Crystal record: Sn3Ge3Si (Cm)

The starting structure is that of Ge (Fd-3m), with 1/7 of the Ge replaced by Si and 3/7 of the Ge replaced by Sn in one ordered arrangement.

The geometry is from r2SCAN (our DFT code, 500 eV cutoff) under symmetry constraints. Values from PBEsol (our DFT code) and the machine-learned potential PET-MAD-S 1.6 follow a separate relaxation.

Computing times, on virtual CPUs of a shared AMD EPYC server
Method | k-points | One run
r2SCAN (our DFT code) | 7×7×2 | 3 min on 1 CPU
r2SCAN (VASP) | 7×7×2 | not given
PBEsol (our DFT code) | 7×7×2 | 2.1 min on 1 CPU
mBEEF (VASP) | 7×7×2 | not given
r2SCAN (our DFT code, second run) | 7×7×2 | 95 s on 1 CPU
HSE12+SOC (our DFT code) | 7×7×2 | 11 min on 16 CPUs
HSE06 (our DFT code) | 7×7×2 | 89 s on 8 CPUs
PET-MAD-S 1.6 | n/a | under 1 s on 1 CPU
One run is the wall time to compute the 14-atom cell from scratch, at fixed geometry with those k-points, plus any analysis of its bands, orbitals and charges, which differs between methods.

The hardness isn't simulated, but is estimated as 0.151 times the shear modulus, by Teter's empirical rule. In tests on known covalent crystals, that was typically within 20% of the measured hardness, and at times 50% off. It leaves out the hardening of real samples by alloying, dopants and other defects. The density of states is a broadened average over interpolated bands, and can be 20% or more from the value at the Fermi level itself.

The crystal is monoclinic (Cm). Its primitive cell in extended XYZ format, in Å:
14
Lattice="7.0549 -2.13 -0.0145 7.0549 2.13 -0.0145 -1.3087 0 12.755" pbc="T T T"
Si 11.473 0 0.147
Si 8.934 0 10.895
Ge 7.761 0 3.818
Ge 8.806 0 6.048
Ge 1.168 0 7.296
Ge 12.868 0 7.864
Ge 5.261 0 9.124
Ge 6.526 0 11.249
Sn 12.75 0 12.567
Sn 3.912 0 1.571
Sn 1.228 0 2.372
Sn 5.162 0 4.086
Sn 11.419 0 5.649
Sn 2.593 0 9.563

Method | Formation energy (eV/atom) | Bulk modulus (GPa) | Vickers hardness estimate (GPa) | Density of states within 0.4 eV of E_F (states/eV per atom)
r2SCAN | 0.073 | n/a | n/a | 0.05
PBEsol | 0.064 | 56 | 5.0 | 0.08
PET-MAD-S 1.6 | 0.069 | 53 | 4.4 | n/a

At 0 K, PBEsol finds no imaginary vibration at the zone centre. In r2SCAN it is unstable against its elements.